Computed properties of Ni8Al3B (P422)

This crystal was derived from W2B (I4/mcm) by replacing 75% of the B by Al in an ordered pattern, then replacing W by Ni.

How was it computed?
We optimised the atoms and lattice with plane-wave r2SCAN in our DFT code, keeping the symmetry. For comparison we relaxed it with the hybrid HSE06 (our DFT code), PBEsol (our DFT code) and the machine-learned potential MACE-MPA-0.

Computing times, on virtual CPUs of a shared AMD EPYC server
Method | k-points | One run
r2SCAN (our DFT code) | 6×5×5 | 66 s on 1 CPU
PBEsol (our DFT code) | 6×5×5 | 29 s on 1 CPU
LAK (VASP) | 6×5×5 | not given
MS1 (VASP) | 6×5×5 | not given
HSE06 (our DFT code) | 6×5×5 | 2 min on 4 CPUs
MACE-MPA-0 | n/a | under 1 s on 1 CPU
One run is the wall time to compute the 12-atom cell from scratch, at fixed geometry with those k-points, plus any analysis of its bands, orbitals and charges, which differs between methods.

A machine-learned potential finds that this structure, once disturbed, distorts and gains at least 103 meV per atom. The properties listed below are for a state with no moment on Ni. HSE06 tends to make a metal's bands too wide and its moments too large, so a GGA is often nearer to measurement. The density of states is a broadened average over interpolated bands, and can be 20% or more from the value at the Fermi level itself.

What does the calculation predict?
Property | r2SCAN | HSE06 | PBEsol | MACE-MPA-0
Formation energy (eV/atom) | −0.176 | −0.187 | −0.208 | −0.214
Volume per atom (Å³) | 11.10 | 11.10 | 11.08 | 11.51
Bulk modulus (GPa) | n/a | 163 | 167 | 155
Density of states within 0.4 eV of E_F (states/eV per atom) | 0.67 | 0.37 | 0.72 | n/a
Shear modulus (GPa) | n/a | 46 | 40 | 26
Debye temperature from elasticity (K) | n/a | 385 | 361 | 294
Highest phonon at Γ (cm⁻¹) | 597 | 576 | 583 | 518

It has no band gap in r2SCAN, and the states at the Fermi level are mainly Ni d. It has none in HSE06 either.

What is known of its stability?
At 0 K, r2SCAN finds no imaginary vibration at the zone centre.

Where are the atoms?
Tetragonal, P422 (No. 89), with a = 5.238 Å, c = 4.855 Å
Al 1a (0, 0, 0), 1d (1/2, 1/2, 1/2), 1b (0, 0, 1/2)
B 1c (1/2, 1/2, 0)
Ni 8p (0.174, 0.357, 0.221)